Relaxed structures: C12H18P2O5

In C12H18P2O5 at 1.5 GPa, every P atom was replaced by As, Sb or Bi. Each began in the structure of C12H18P2O5, and the atoms and the lattice relaxed at 1.5 GPa within its symmetry.

C12H18P2O5 (P1), at 1.5 GPa, relaxed in rVV10:
37
Lattice="4.5271 0.0556 -0.0588 -1.4504 5.323 0.0897 -2.0987 -1.8324 12.9704" pbc="T T T"
H 3.22 2.129 0.774
P -0.077 2.536 1.385
P -0.568 4.593 1.985
H 2.327 0.694 2.76
C -1.71 4.524 3.226
O 2.841 1.27 3.373
H 2.295 3.661 3.454
H 0.32 1.144 3.849
C -0.54 0.464 3.921
C -0.764 0.173 5.416
H 2.967 -0.526 5.463
H 2.384 1.829 5.645
O -0.241 2.514 5.864
H -0.82 4.063 5.885
O 0.453 -0.299 6.016
C -1.188 1.454 6.14
H 0.469 2.526 6.565
H 1.542 0.201 7.197
C -1.339 1.249 7.656
O 2.272 0.22 7.879
O 1.442 2.962 7.886
H 1.332 3.95 7.994
H -0.373 0.949 8.079
H -1.052 3.309 8.246
C -1.782 2.502 8.397
H -1.815 2.266 9.472
H 1.128 0.892 9.694
H -0.088 -1.161 10.367
C 0.446 0.923 10.54
C -0.234 -0.235 10.92
H 0.736 3.019 10.926
C 0.241 2.105 11.253
C -1.078 -0.216 12.027
H -1.583 -1.13 12.337
C -0.597 2.127 12.374
C -1.263 0.958 12.779
H -0.73 3.056 12.928

C12H18As2O5 (P1), at 1.5 GPa, relaxed in rVV10:
37
Lattice="4.479 0.019 -0.0468 -1.4814 5.3709 0.1024 -2.0187 -1.7919 13.3995" pbc="T T T"
H 3.05 2.023 0.822
As -0.075 2.442 1.446
As -0.581 4.785 2.02
H 2.375 0.776 3.013
C -1.672 4.675 3.474
O 2.889 1.352 3.624
H 2.373 3.744 3.753
C -0.469 0.548 4.183
H 0.397 1.223 4.154
H 2.92 -0.487 5.685
C -0.746 0.235 5.663
H 2.346 1.841 5.923
O -0.242 2.587 6.121
H -0.863 4.14 6.15
O 0.442 -0.275 6.289
C -1.172 1.512 6.399
H 0.47 2.603 6.821
H 1.534 0.201 7.476
C -1.312 1.303 7.914
O 1.435 3.005 8.147
O 2.269 0.222 8.151
H -0.341 1.013 8.332
H 1.333 3.991 8.268
H -1.012 3.351 8.532
C -1.755 2.553 8.663
H -1.806 2.305 9.734
H 1.102 0.874 9.957
H -0.098 -1.182 10.648
C 0.43 0.906 10.811
C -0.238 -0.255 11.203
H 0.725 3.004 11.192
C 0.238 2.088 11.528
C -1.062 -0.238 12.328
H -1.565 -1.154 12.638
C -0.574 2.103 12.67
C -1.222 0.931 13.087
H -0.693 3.034 13.229
